Relaxed structures: FeRh4Si2

Films of FeRh4Si2 with (0001) faces were cut to different thicknesses. Each has the bulk's composition, and bare surfaces. Indices refer to the conventional cell of the ordered crystal (R-3m). The in-plane lattice was held at the bulk's, and all atoms relaxed.

The (0001) surface of FeRh4Si2 (R-3m), 6.6 Å film, spin-polarized, relaxed in PBEsol:
7
Lattice="4.05 0 0 -2.025 3.5074 0 0 0 17.9913" pbc="T T F"
Rh 2.025 1.169 6.602
Si 0 0 7.241
Rh 0 2.338 8.156
Fe 2.025 1.169 8.996
Rh 0 0 9.835
Si 0 2.338 10.751
Rh 2.025 1.169 11.389

The (0001) surface of FeRh4Si2 (R-3m), 13.3 Å film, spin-polarized, relaxed in PBEsol:
14
Lattice="4.05 0 0 -2.025 3.5074 0 0 0 24.6227" pbc="T T F"
Rh 2.025 1.169 6.597
Si 0 0 7.248
Rh 0 2.338 8.157
Fe 2.025 1.169 8.991
Rh 0 0 9.844
Si 0 2.338 10.737
Rh 2.025 1.169 11.491
Rh 0 2.338 13.132
Si 2.025 1.169 13.886
Rh 0 0 14.778
Fe 0 2.338 15.632
Rh 2.025 1.169 16.466
Si 0 0 17.374
Rh 0 2.338 18.026

The (0001) surface of FeRh4Si2 (R-3m), 19.9 Å film, spin-polarized, relaxed in PBEsol:
21
Lattice="4.05 0 0 -2.025 3.5074 0 0 0 31.2541" pbc="T T F"
Rh 2.025 1.169 6.596
Si 0 0 7.246
Rh 0 2.338 8.156
Fe 2.025 1.169 8.99
Rh 0 0 9.844
Si 0 2.338 10.736
Rh 2.025 1.169 11.491
Rh 0 2.338 13.132
Si 2.025 1.169 13.884
Rh 0 0 14.791
Fe 0 2.338 15.627
Rh 2.025 1.169 16.463
Si 0 0 17.37
Rh 0 2.338 18.122
Rh 0 0 19.763
Si 0 2.338 20.518
Rh 2.025 1.169 21.41
Fe 0 0 22.264
Rh 0 2.338 23.098
Si 2.025 1.169 24.008
Rh 0 0 24.658
